Trigonal Li4Cd2PbSn from first principles

The starting structure is that of Li2CdSn (Fm-3m), with half of the Sn replaced by Pb in one ordered arrangement.

The geometry is from PBE (GPAW, 550 eV cutoff) under symmetry constraints. Values from the machine-learned potential SevenNet-l3i5 follow a separate relaxation.

Computing times, on virtual CPUs of a shared server
Method | k-points | One run
PBE (GPAW) | 9×9×9 | 3.4 min on 6 CPUs
r2SCAN+D3(BJ) (VASP) | 9×9×9 | not given
SevenNet-l3i5 | n/a | 1 s on 1 CPU
One run is the wall time to compute the 8-atom cell from scratch, at fixed geometry with those k-points, plus any analysis of its bands, orbitals and charges, which differs between methods.

The density of states is a broadened average over interpolated bands, and can be 20% or more from the value at the Fermi level itself.

{"space_group": "R-3m (No. 166, hexagonal axes)", "abc_angstrom": [4.8, 4.8, 23.54], "angles": [90, 90, 120], "sites": [["Li", "6c", 0, 0, 0.3763], ["Li", "6c", 0, 0, 0.1262], ["Cd", "6c", 0, 0, 0.2488], ["Sn", "3b", 0, 0, 0.5], ["Pb", "3a", 0, 0, 0]]}

At 0 K, SevenNet-l3i5 finds a vibration that is very soft or unstable.

Method | Formation energy (eV/atom) | Volume per atom (Å³) | Bulk modulus (GPa) | Density of states at E_F (states/eV per atom)
PBE | −0.303 | 19.57 | n/a | 0.33
SevenNet-l3i5 | −0.306 | 19.59 | 31 | n/a

It has no band gap in PBE.